Computed properties of CdHg3Ge2Si2P8 (C2)

CdHg3Ge2Si2P8 was derived from Hg2SnSiP4 (I-4) by rearranging the Sn and Hg atoms into a pattern of space group Ama2, then replacing 25% of the Hg by Cd in an ordered pattern, then replacing Sn by Ge.

How was it computed?
Structure relaxed by r2SCAN in the program VASP. Relaxed separately: the machine-learned potential PET-OMAD-S.

Computing times, on virtual CPUs of a shared Intel Xeon server
Method | k-points | One run
r2SCAN (VASP) | 5×5×4 | 2.6 min on 12 CPUs
TM (VASP) | 5×5×4 | 5.8 min on 4 CPUs
HSEsol (VASP) | 3×3×2 | 9.3 min on 16 CPUs
PET-OMAD-S | n/a | under 1 s on 1 CPU
One run is the wall time to compute the 16-atom cell from scratch, at fixed geometry with those k-points, plus any analysis of its bands, orbitals and charges, which differs between methods.

The formation energy's elemental references include orthorhombic P. The density of states is a broadened average over interpolated bands, and can be 20% or more from the value at the Fermi level itself.

What does the calculation predict?
Formation energy (eV/atom): r2SCAN gives −0.007, PET-OMAD-S gives −0.004
Volume per atom (Å³): r2SCAN gives 22.13, PET-OMAD-S gives 21.77
Bulk modulus (GPa): PET-OMAD-S gives 74
Density of states within 0.4 eV of E_F (states/eV per atom): r2SCAN gives 0.16

It has no band gap in r2SCAN.

What is known of its stability?
At 0 K, PET-OMAD-S finds no imaginary vibration in a supercell of 64 atoms.

Where are the atoms?
data_CdHg3Ge2Si2P8
_symmetry_space_group_name_H-M 'C2'
_symmetry_Int_Tables_number 5
_cell_length_a 8.024
_cell_length_b 10.974
_cell_length_c 8.042
_cell_angle_alpha 90
_cell_angle_beta 90.01
_cell_angle_gamma 90
loop_
_atom_site_label
_atom_site_fract_x
_atom_site_fract_y
_atom_site_fract_z
Si1 0.2691 0.2488 0.2485
P1 0.2577 0.127 0.0207
P2 0.2593 0.1269 0.4761
P3 0.4795 0.3708 0.2508
P4 0.0233 0.3724 0.2497
Ge1 0 0.5059 0
Cd1 0 0.9995 0.5
Hg1 0 0.9972 0
Ge2 0 0.5053 0.5
Hg2 0.2419 0.75 0.2514